Crystal record: Co2Au6Ni (Fmmm)

Co2Au6Ni was modelled from Co2Pt6Ni (Fmmm) by replacing Pt by Au.

The geometry is from r2SCAN (VASP, 450 eV cutoff) under symmetry constraints. Single-point runs followed with N12 (VASP). Values from PBEsol (VASP) and the machine-learned potential PET-OMat-S follow a separate relaxation.

Computing times, on virtual CPUs of a shared Intel Xeon server
Method | k-points | One run
r2SCAN (VASP) | 9×9×9 | not given
PBEsol (VASP) | 9×9×9 | not given
N12 (VASP) | 9×9×9 | not given
PET-OMat-S | n/a | under 1 s on 1 CPU
PBEsol+DMFT (w2dynamics) | 10×10×10 | 18 min on 16 CPUs
One run is the wall time to compute the 9-atom cell from scratch, at fixed geometry with those k-points, plus any analysis of its bands, orbitals and charges, which differs between methods. DMFT's k-points and times are for primitive cells, which can have fewer atoms, and one run covers its bands and all the iterations of its loop.

r2SCAN tends to overstate a metal's moments. N12 is a nonseparable gradient functional of the Minnesota family, fitted to molecules and solids. The density of states is a broadened average over interpolated bands, and can be 20% or more from the value at the Fermi level itself. The spins were started parallel, and another order may lie lower.

The crystal is orthorhombic (Fmmm). Its primitive cell in extended XYZ format, in Å:
9
Lattice="4.082 0 0 -2.041 -5.7906 0 -2.041 0 -5.9425" pbc="T T T"
Co 2.041 0 -2.004
Co 0 0 -3.938
Ni 0 0 0
Au 2.041 -1.768 0
Au 0 -4.023 0
Au 0 -3.987 -3.974
Au 0 -1.803 -1.968
Au 2.041 -1.803 -3.974
Au -2.041 -3.987 -1.968

Property | r2SCAN | PBEsol | PET-OMat-S | N12
Formation energy (eV/atom) | 0.086 | 0.144 | 0.128 | n/a
Spin moment per atom (μB) | 0.48 | 0.44 | n/a | 0.41
Volume per atom (Å³) | 15.61 | 14.93 | 15.71 | n/a
Bulk modulus (GPa) | n/a | n/a | 138 | n/a
Density of states at E_F (states/eV per atom) | 0.50 | 1.17 | n/a | 1.12

It has no band gap in r2SCAN. Dynamical mean-field theory (PBEsol+DMFT in w2dynamics; U = 7.3 eV and J = 0.88 eV on Co d; U = 8.5 eV and J = 0.93 eV on Ni d) describes the paramagnet at 600 K. Such results depend on U and J. The paramagnet is a bad metal, in which d electrons of Co scatter too strongly to form quasiparticles, so it has no mass enhancement. It has unscreened d moments of up to 1.8 μB.

At 0 K, PET-OMat-S finds no imaginary vibration in a supercell of 72 atoms. In r2SCAN it is unstable against its elements.